Ni2Co3In3 (P-62m)

This crystal was modelled from Pd2Au3In3 (P-62m) by replacing Au by Co, then replacing Pd by Ni.

Structure relaxed by r2SCAN in the program VASP. Also run on that structure: optPBE-vdW (VASP). Relaxed separately: PBEsol (VASP) and the machine-learned potential PET-OMat-S.

Computing times, on virtual CPUs of a shared Intel Xeon server
Method | k-points | One run
r2SCAN (VASP) | 7×7×10 | not given
PBEsol (VASP) | 7×7×10 | not given
optPBE-vdW (VASP) | 7×7×10 | not given
PET-OMat-S | n/a | under 1 s on 1 CPU
PBEsol+DMFT (w2dynamics) | 12×8×8 | 11 min on 8 CPUs
One run is the wall time to compute the 8-atom cell from scratch, at fixed geometry with those k-points, plus any analysis of its bands, orbitals and charges, which differs between methods. DMFT's k-points and times are for primitive cells, which can have fewer atoms, and one run covers its bands and all the iterations of its loop.

r2SCAN tends to overstate a metal's moments. optPBE-vdW is a nonlocal van der Waals functional whose exchange was fitted to molecular dimers. The density of states is a broadened average over interpolated bands, and can be 20% or more from the value at the Fermi level itself. Bulk Ni2Co3In3 was computed with parallel spins. At its relaxed geometry under PBEsol, one antiparallel start ends about 80 meV per magnetic atom higher, and no other order was tried. That test may not hold for r2SCAN, which finds much larger moments.

data_Ni2Co3In3
_symmetry_space_group_name_H-M 'P-62m'
_symmetry_Int_Tables_number 189
_cell_length_a 5.995
_cell_length_b 5.995
_cell_length_c 3.91
_cell_angle_alpha 90
_cell_angle_beta 90
_cell_angle_gamma 120
loop_
_atom_site_label
_atom_site_fract_x
_atom_site_fract_y
_atom_site_fract_z
Ni1 0.3333 0.6667 0
In1 0 0.6321 0.5
Co1 0 0.2286 0

Property | Method and value
Formation energy (eV/atom) | r2SCAN gives 0.140, PBEsol gives 0.167, PET-OMat-S gives 0.171
Spin moment per atom (μB) | r2SCAN gives 0.67, PBEsol gives 0.49, optPBE-vdW gives 0.51
Volume per atom (Å³) | r2SCAN gives 15.21, PBEsol gives 14.58, PET-OMat-S gives 15.39
Bulk modulus (GPa) | PET-OMat-S gives 109
Density of states at E_F (states/eV per atom) | r2SCAN gives 0.51, PBEsol gives 1.07, optPBE-vdW gives 1.07

It has no band gap in r2SCAN, and the states at the Fermi level are mainly Co d and Ni d. Dynamical mean-field theory (PBEsol+DMFT in w2dynamics; U = 7.3 eV and J = 0.88 eV on Co d; U = 8.5 eV and J = 0.93 eV on Ni d) describes the paramagnet at 600 K. Such results depend on U and J. The paramagnet is a metal whose quasiparticles are damped, so its mass enhancement is rough. It has a mass enhancement of 3.5 and unscreened d moments of up to 1.1 μB.

At 0 K, PET-OMat-S finds no imaginary vibration in a supercell of 64 atoms. In r2SCAN it is unstable against its elements.